Relaxed structures: Pt2GeSi

Films of Pt2GeSi with (010) faces were cut to different thicknesses. Each has the bulk's composition, and bare surfaces. Indices refer to the conventional cell of the ordered crystal (Pmc21). The in-plane lattice was held at the bulk's, and all atoms relaxed.

The (010) surface of Pt2GeSi (Pmc21), 6.0 Å film, relaxed in PBEsol (GPAW):
8
Lattice="5.6619 0 0 0 3.6518 0 0 0 18.2012" pbc="T T F"
Ge 3.885 0 6.882
Pt 5.545 1.826 6.899
Si 1.979 1.826 7.901
Pt 5.576 0 8.975
Pt 2.745 0 9.226
Si 4.81 1.826 10.3
Ge 1.054 0 11.319
Pt 2.714 1.826 11.302

The (010) surface of Pt2GeSi (Pmc21), 12.0 Å film, relaxed in PBEsol (GPAW):
16
Lattice="5.6619 0 0 0 3.6518 0 0 0 24.2197" pbc="T T F"
Pt 5.553 1.826 6.805
Ge 3.845 0 6.858
Si 1.918 1.826 7.97
Pt 5.619 0 8.874
Pt 2.811 0 9.344
Si 4.628 1.826 10.083
Ge 1.065 0 11.132
Pt 2.868 1.826 11.696
Pt 0.037 1.826 12.523
Ge 3.896 0 13.087
Si 1.798 1.826 14.136
Pt 5.642 0 14.876
Pt 2.788 0 15.345
Si 4.749 1.826 16.25
Ge 1.014 0 17.362
Pt 2.723 1.826 17.415
